Relaxed structures: FeCoNi6

Biaxial strain was applied to FeCoNi6 in the (010) plane. Positive strain is tensile. Indices refer to the conventional cell of the ordered crystal (Cmcm). On the tetragonal axes of the simpler crystal in which Co and Fe aren't told apart, (010) is of the type {001}. The atoms and the rest of the lattice relaxed, so that the only stress is the imposed one.

FeCoNi6 (Cmcm), spin-polarized, relaxed in PBEsol:
{"group": "Cmcm", "cell": {"a": 4.918, "b": 13.909, "c": 4.916}, "sites": [["Co", "4c", 0, 0.3758, 0.25], ["Fe", "4c", 0, 0.1232, 0.25], ["Ni", "4c", 0, 0.1256, 0.75], ["Ni", "4c", 0, 0.3729, 0.75], ["Ni", "8d", 0.25, 0.25, 0], ["Ni", "8e", 0.2472, 0.5, 0]]}

FeCoNi6 (Cmcm), -0.5% biaxial strain in the (010) plane, spin-polarized, relaxed in PBEsol:
{"group": "Cmcm", "cell": {"a": 4.893, "b": 13.99, "c": 4.891}, "sites": [["Co", "4c", 0, 0.3759, 0.25], ["Fe", "4c", 0, 0.1232, 0.25], ["Ni", "4c", 0, 0.1257, 0.75], ["Ni", "4c", 0, 0.3729, 0.75], ["Ni", "8d", 0.25, 0.25, 0], ["Ni", "8e", 0.2474, 0.5, 0]]}

FeCoNi6 (Cmcm), -0.5% biaxial strain in the (010) plane, spin-polarized, relaxed in r2SCAN:
{"group": "Cmcm", "cell": {"a": 4.926, "b": 14.097, "c": 4.923}, "sites": [["Co", "4c", 0, 0.3756, 0.25], ["Fe", "4c", 0, 0.1232, 0.25], ["Ni", "4c", 0, 0.1252, 0.75], ["Ni", "4c", 0, 0.3726, 0.75], ["Ni", "8d", 0.25, 0.25, 0], ["Ni", "8e", 0.2453, 0.5, 0]]}

FeCoNi6 (Cmcm), +0.5% biaxial strain in the (010) plane, spin-polarized, relaxed in PBEsol:
{"group": "Cmcm", "cell": {"a": 4.943, "b": 13.827, "c": 4.94}, "sites": [["Co", "4c", 0, 0.3758, 0.25], ["Fe", "4c", 0, 0.1232, 0.25], ["Ni", "4c", 0, 0.1256, 0.75], ["Ni", "4c", 0, 0.3729, 0.75], ["Ni", "8d", 0.25, 0.25, 0], ["Ni", "8e", 0.2471, 0.5, 0]]}

FeCoNi6 (Cmcm), +0.5% biaxial strain in the (010) plane, spin-polarized, relaxed in r2SCAN:
{"group": "Cmcm", "cell": {"a": 4.976, "b": 13.938, "c": 4.973}, "sites": [["Co", "4c", 0, 0.3754, 0.25], ["Fe", "4c", 0, 0.1232, 0.25], ["Ni", "4c", 0, 0.1251, 0.75], ["Ni", "4c", 0, 0.3727, 0.75], ["Ni", "8d", 0.25, 0.25, 0], ["Ni", "8e", 0.2449, 0.5, 0]]}

FeCoNi6 (Cmcm), +1% biaxial strain in the (010) plane, spin-polarized, relaxed in PBEsol:
{"group": "Cmcm", "cell": {"a": 4.967, "b": 13.746, "c": 4.965}, "sites": [["Co", "4c", 0, 0.3757, 0.25], ["Fe", "4c", 0, 0.1232, 0.25], ["Ni", "4c", 0, 0.1255, 0.75], ["Ni", "4c", 0, 0.3729, 0.75], ["Ni", "8d", 0.25, 0.25, 0], ["Ni", "8e", 0.2469, 0.5, 0]]}

FeCoNi6 (Cmcm), +1% biaxial strain in the (010) plane, spin-polarized, relaxed in r2SCAN:
{"group": "Cmcm", "cell": {"a": 5.0, "b": 13.852, "c": 4.997}, "sites": [["Co", "4c", 0, 0.3753, 0.25], ["Fe", "4c", 0, 0.1232, 0.25], ["Ni", "4c", 0, 0.125, 0.75], ["Ni", "4c", 0, 0.3727, 0.75], ["Ni", "8d", 0.25, 0.25, 0], ["Ni", "8e", 0.2447, 0.5, 0]]}

FeCoNi6 (Cmcm), +1% biaxial strain in the (010) plane, other dimensions held, spin-polarized, relaxed in PBEsol:
{"group": "Cmcm", "cell": {"a": 4.967, "b": 13.909, "c": 4.965}, "sites": [["Co", "4c", 0, 0.3758, 0.25], ["Fe", "4c", 0, 0.1231, 0.25], ["Ni", "4c", 0, 0.1256, 0.75], ["Ni", "4c", 0, 0.3728, 0.75], ["Ni", "8d", 0.25, 0.25, 0], ["Ni", "8e", 0.247, 0.5, 0]]}

FeCoNi6 (Cmcm), +1% biaxial strain in the (010) plane, other dimensions held, spin-polarized, relaxed in r2SCAN:
{"group": "Cmcm", "cell": {"a": 5.0, "b": 14.018, "c": 4.997}, "sites": [["Co", "4c", 0, 0.3754, 0.25], ["Fe", "4c", 0, 0.1232, 0.25], ["Ni", "4c", 0, 0.125, 0.75], ["Ni", "4c", 0, 0.3727, 0.75], ["Ni", "8d", 0.25, 0.25, 0], ["Ni", "8e", 0.2448, 0.5, 0]]}
